Crystal record: GaB2N2P (Cm)

GaB2N2P was built from AlB2N2P (Cm; itself made from BN by substitution) by replacing Al by Ga.

Method
We optimised the atoms and lattice with plane-wave rVV10 in Quantum ESPRESSO, keeping the symmetry. We then ran G0W0@PBE (VASP) and mBJ (VASP) on the result.

Computing times, on virtual CPUs of a shared Intel Xeon (Granite Rapids) server
Method | k-points | One run
rVV10 (Quantum ESPRESSO) | 6×6×6 | 1.9 min on 2 CPUs
mBJ (VASP) | 6×6×6 | not given
HSEsol (VASP) | 4×4×3 | not given
G0W0@PBE (VASP) | 3×3×3 | not given
One run is the wall time to compute the 6-atom cell from scratch, at fixed geometry with those k-points, plus any analysis of its bands, orbitals and charges, which differs between methods.

A machine-learned potential finds that this structure, once disturbed, distorts and gains at least 35 meV per atom. The G0W0@PBE k-mesh misses a band edge, which was reached by a step of 0.12 eV along the rVV10 bands. The formation energy's elemental references include orthorhombic P. The geometry comes from the rVV10 functional, which tends to make lattice constants too large, by up to about 3%.

Structure
The crystal is monoclinic (Cm). Its primitive cell in POSCAR format:
GaB2N2P
1.0
2.6154 -3.5815 0.0589
2.6154 3.5815 0.0589
-2.5137 0 4.3612
B N Ga P
2 2 1 1
Direct
0.3822 0.3822 0.712
0.6176 0.6176 0.3307
0.6098 0.6098 0.6215
0.3905 0.3905 0.0105
0 0 0.9485
0.9998 0.9998 0.3768

Stability
At 0 K, rVV10 in our DFT code finds it unstable, with imaginary vibration at the zone centre (down to 86i cm⁻¹).

Properties
Property | Method and value
Band gap (eV) | rVV10 gives 1.45, G0W0@PBE gives 2.29, mBJ gives 2.36
Formation energy (eV/atom) | rVV10 gives −0.400
Volume per atom (Å³) | rVV10 gives 13.79
Harmonic-mean electron mass (m_e) | mBJ gives 0.554
Harmonic-mean hole mass (m_e) | mBJ gives 1.46

In rVV10 the gap is indirect; the valence edge is mainly P p and N p; the conduction edge is mainly B p.